Relaxed structures: NbPO5

In NbPO5, a fraction x of the Nb atoms was replaced by Ta. Every composition used one cell of 14 atoms with 2 of these sites, and the atoms and the lattice relaxed.

TaPO5 (P4/nmm), relaxed in PBE:
{"group": "P4/nmm", "origin": 2, "cell": {"a": 6.514, "c": 4.056}, "sites": [["O", "2c", 0.25, 0.25, 0.2129], ["O", "8i", 0.0551, 0.75, 0.2842], ["P", "2b", 0.25, 0.75, 0.5], ["Ta", "2c", 0.25, 0.25, 0.7651]]}
